Computed properties of Si3GeS8 (I-42m)

This crystal was derived from GeS2 (P42/nmc) by replacing 75% of the Ge by Si in an ordered pattern.

Structure relaxed by r2SCAN+D3(BJ) in a DFT program. Relaxed separately: the hybrid HSE06+D3(BJ) and rVV10.

Computing times, on virtual CPUs of a shared AMD EPYC server
Method | k-points | One run
r2SCAN+D3(BJ) | 5×5×5 | 43 s on 1 CPU
rVV10 | 5×5×5 | 42 s on 1 CPU
HISS+SOC | 3×3×3 | 2.7 min on 4 CPUs
HSE06+D3(BJ) | 3×3×3 | 71 s on 1 CPU
One run is the wall time to compute the 12-atom cell from scratch, at fixed geometry with those k-points, plus any analysis of its bands, orbitals and charges, which differs between methods. Semilocal runs correct the energies, forces and stresses of HSE06+D3(BJ) for a coarse k-mesh, and a single run's time leaves them out.

The formation energy's elemental references include the S8 molecule. HSE06+D3(BJ): In tests on layered crystals, this functional made a layer's own lattice about 1% too small, and put the layers about 3% too close. The HSE06+D3(BJ) k-mesh is coarse, which can put its gap about 0.05 eV off.

The crystal is tetragonal (I-42m). Its primitive cell in extended XYZ format, in Å:
12
Lattice="-3.3853 3.3853 0 -3.3853 -3.3853 0 3.3853 0 11.0663" pbc="T T T"
S 1.694 0 9.736
S -1.694 0 9.736
S 0 1.631 6.912
S 0 -1.631 6.912
S -5.14 0 4.154
S -1.631 0 4.154
S -3.385 -1.691 1.331
S -3.385 1.691 1.331
Si 0 0 5.533
Si -1.693 -1.693 0
Si -1.693 1.693 0
Ge -3.385 0 5.533

At 0 K, r2SCAN+D3(BJ) finds no imaginary vibration at the zone centre.

Property | Method and value
Band gap (eV) | r2SCAN+D3(BJ) gives 1.61, HSE06+D3(BJ) gives 2.36, rVV10 gives 0.96
Formation energy (eV/atom) | r2SCAN+D3(BJ) gives −0.697, HSE06+D3(BJ) gives −0.731, rVV10 gives −0.630
Volume per atom (Å³) | r2SCAN+D3(BJ) gives 21.14, HSE06+D3(BJ) gives 20.38, rVV10 gives 21.63
Bulk modulus (GPa) | HSE06+D3(BJ) gives 39, rVV10 gives 36
Harmonic-mean electron mass (m_e) | r2SCAN+D3(BJ) gives 0.580, HSE06+D3(BJ) gives 0.406, rVV10 gives 0.419

In r2SCAN+D3(BJ) the gap is indirect; the valence edge is mainly S p; the conduction edge is mainly S p and Ge s.